Relaxed structures: BaCaTa2O6

One point defect at a time was put into BaCaTa2O6: Ca vacancy; Ta vacancy. The perfect cell has 40 atoms. Its lattice was held, and the atoms relaxed.

BaCaTa2O6 (P4/mmm), relaxed in PBEsol:
{"group": "P4/mmm", "cell": {"a": 4.028, "c": 8.044}, "sites": [["Ba", "1d", 0.5, 0.5, 0.5], ["Ca", "1c", 0.5, 0.5, 0], ["O", "1a", 0, 0, 0], ["O", "1b", 0, 0, 0.5], ["O", "4i", 0, 0.5, 0.2403], ["Ta", "2g", 0, 0, 0.2452]]}

BaCaTa2O6 (P4/mmm), relaxed in r2SCAN+D3(BJ)+SOC:
{"group": "P4/mmm", "cell": {"a": 4.032, "c": 8.054}, "sites": [["Ba", "1d", 0.5, 0.5, 0.5], ["Ca", "1c", 0.5, 0.5, 0], ["O", "1a", 0, 0, 0], ["O", "1b", 0, 0, 0.5], ["O", "4i", 0, 0.5, 0.239], ["Ta", "2g", 0, 0, 0.2444]]}

A neutral Ca vacancy in BaCaTa2O6 (P4/mmm), 40-atom cell, relaxed in r2SCAN:
{"group": "I4/mmm", "cell": {"a": 8.087, "c": 16.152}, "sites": [["Ba", "4d", 0, 0.5, 0.25], ["Ba", "4e", 0, 0, 0.2532], ["Ca", "2a", 0, 0, 0], ["Ca", "4c", 0, 0.5, 0], ["O", "8f", 0.25, 0.25, 0.25], ["O", "8h", 0.2388, 0.2388, 0], ["O", "16n", 0, 0.2486, 0.1219], ["O", "16n", 0, 0.2583, 0.3781], ["Ta", "16m", 0.2491, 0.2491, 0.3784]]}

A neutral Ca vacancy in BaCaTa2O6 (P4/mmm), 40-atom cell, relaxed in PBEsol:
{"group": "I4/mmm", "cell": {"a": 8.055, "c": 16.087}, "sites": [["Ba", "4d", 0, 0.5, 0.25], ["Ba", "4e", 0, 0, 0.2532], ["Ca", "2a", 0, 0, 0], ["Ca", "4c", 0, 0.5, 0], ["O", "8f", 0.25, 0.25, 0.25], ["O", "8h", 0.2385, 0.2385, 0], ["O", "16n", 0, 0.2486, 0.1226], ["O", "16n", 0, 0.258, 0.3777], ["Ta", "16m", 0.2493, 0.2493, 0.3779]]}

A neutral Ca vacancy in BaCaTa2O6 (P4/mmm), 40-atom cell, relaxed in r2SCAN+D3(BJ)+SOC:
{"group": "I4/mmm", "cell": {"a": 8.065, "c": 16.109}, "sites": [["Ba", "4d", 0, 0.5, 0.25], ["Ba", "4e", 0, 0, 0.2531], ["Ca", "2a", 0, 0, 0], ["Ca", "4c", 0, 0.5, 0], ["O", "8f", 0.25, 0.25, 0.25], ["O", "8h", 0.2383, 0.2383, 0], ["O", "16n", 0, 0.2485, 0.1221], ["O", "16n", 0, 0.2584, 0.3783], ["Ta", "16m", 0.2491, 0.2491, 0.3784]]}

A neutral Ta vacancy in BaCaTa2O6 (P4/mmm), 40-atom cell, relaxed in r2SCAN:
{"group": "I4mm", "cell": {"a": 8.087, "c": 16.152}, "sites": [["Ba", "8c", 0.2351, 0.2351, 0.2542], ["Ca", "8c", 0.2077, 0.2077, 0.4835], ["O", "2a", 0, 0, 0.2379], ["O", "2a", 0, 0, 0.509], ["O", "2a", 0, 0, 0.752], ["O", "2a", 0, 0, 0.9981], ["O", "4b", 0, 0.5, 0.0023], ["O", "4b", 0, 0.5, 0.2506], ["O", "8d", 0, 0.2485, 0.8772], ["O", "8d", 0, 0.2503, 0.6236], ["O", "8d", 0, 0.2517, 0.1227], ["O", "8d", 0, 0.2635, 0.3881], ["Ta", "2a", 0, 0, 0.1183], ["Ta", "2a", 0, 0, 0.6294], ["Ta", "2a", 0, 0, 0.8785], ["Ta", "4b", 0, 0.5, 0.1212], ["Ta", "4b", 0, 0.5, 0.3769]]}

A neutral Ta vacancy in BaCaTa2O6 (P4/mmm), 40-atom cell, relaxed in PBEsol:
{"group": "I4mm", "cell": {"a": 8.055, "c": 16.087}, "sites": [["Ba", "8c", 0.235, 0.235, 0.2539], ["Ca", "8c", 0.2062, 0.2062, 0.4826], ["O", "2a", 0, 0, 0.2397], ["O", "2a", 0, 0, 0.508], ["O", "2a", 0, 0, 0.7522], ["O", "2a", 0, 0, 0.9986], ["O", "4b", 0, 0.5, 0.0021], ["O", "4b", 0, 0.5, 0.2507], ["O", "8d", 0, 0.2488, 0.8768], ["O", "8d", 0, 0.2501, 0.6239], ["O", "8d", 0, 0.2516, 0.1239], ["O", "8d", 0, 0.2619, 0.3877], ["Ta", "2a", 0, 0, 0.1192], ["Ta", "2a", 0, 0, 0.6297], ["Ta", "2a", 0, 0, 0.8784], ["Ta", "4b", 0, 0.5, 0.1216], ["Ta", "4b", 0, 0.5, 0.3765]]}

A neutral Ta vacancy in BaCaTa2O6 (P4/mmm), 40-atom cell, relaxed in r2SCAN+D3(BJ)+SOC:
{"group": "I4mm", "cell": {"a": 8.065, "c": 16.109}, "sites": [["Ba", "8c", 0.235, 0.235, 0.2545], ["Ca", "8c", 0.2081, 0.2081, 0.4837], ["O", "2a", 0, 0, 0.2383], ["O", "2a", 0, 0, 0.5087], ["O", "2a", 0, 0, 0.752], ["O", "2a", 0, 0, 0.9981], ["O", "4b", 0, 0.5, 0.0022], ["O", "4b", 0, 0.5, 0.2506], ["O", "8d", 0, 0.2486, 0.8773], ["O", "8d", 0, 0.2503, 0.6234], ["O", "8d", 0, 0.2516, 0.1226], ["O", "8d", 0, 0.2629, 0.3879], ["Ta", "2a", 0, 0, 0.1184], ["Ta", "2a", 0, 0, 0.6292], ["Ta", "2a", 0, 0, 0.8785], ["Ta", "4b", 0, 0.5, 0.1214], ["Ta", "4b", 0, 0.5, 0.377]]}
